Tl3AgH4 (Imm2)

Tl3AgH4 was derived from Cs3CuH4 (Imm2) by replacing Cu by Ag, then replacing Cs by Tl.

How was it computed?
r2SCAN: meta-GGA DFT (VASP), gave the structure
HSE06: hybrid DFT (VASP), relaxed for itself
PBEsol: plane-wave DFT (GPAW), relaxed for itself
PET-OMat-S: machine-learned potential, relaxed for itself

Computing times, on virtual CPUs of a shared AMD EPYC server
Method | k-points | One run
r2SCAN (VASP) | 5×5×5 | not given
r2SCAN (GPAW) | 5×5×5 | 2.7 min on 2 CPUs
PBEsol (GPAW) | 5×5×5 | 97 s on 2 CPUs
HSE06 (VASP) | 3×3×3 | not given
N12-SX (VASP) | 3×3×3 | not given
PET-OMat-S | n/a | under 1 s on 1 CPU
One run is the wall time to compute the 8-atom cell from scratch, at fixed geometry with those k-points, plus any analysis of its bands, orbitals and charges, which differs between methods. Semilocal runs correct the energies, forces and stresses of HSE06 (VASP) and N12-SX (VASP) for a coarse k-mesh, and a single run's time leaves them out.

Spin-orbit coupling is left out of the properties listed below, though the crystal holds Tl. The HSE06 k-mesh is coarse, which can put its gap about 0.05 eV off.

Where are the atoms?
The crystal is orthorhombic, Imm2 (No. 44), with a = 5.665 Å, b = 7.896 Å, c = 6.373 Å. Its sites are H 4c (0.240, 0, 0.708), 4d (0, 0.310, 0.871); Ag 2b (0, 1/2, 0.031); Tl 2a (0, 0, 0.991), 4d (0, 0.235, 0.506). Ag has 4 H at 1.82 to 1.86 Å.

What is known of its stability?
At 0 K, PBEsol finds no imaginary vibration at the zone centre, though PET-OMat-S finds almost no stiffness against one strain. In r2SCAN it is unstable against its elements.

What does the calculation predict?
Band gap (eV): r2SCAN gives 0.18, HSE06 gives 0.62, PBEsol gives 0.00
Formation energy (eV/atom): r2SCAN gives 0.284, HSE06 gives 0.314, PBEsol gives 0.280, PET-OMat-S gives 0.266
Volume per atom (Å³): r2SCAN gives 17.82, HSE06 gives 18.41, PBEsol gives 16.47, PET-OMat-S gives 18.52
Harmonic-mean electron mass (m_e): HSE06 gives 0.310
Highest TO phonon at Γ (cm⁻¹): PBEsol gives 1211, PET-OMat-S gives 1179

HLE16 in the program VASP disagrees on the band gap, giving 1.00 eV.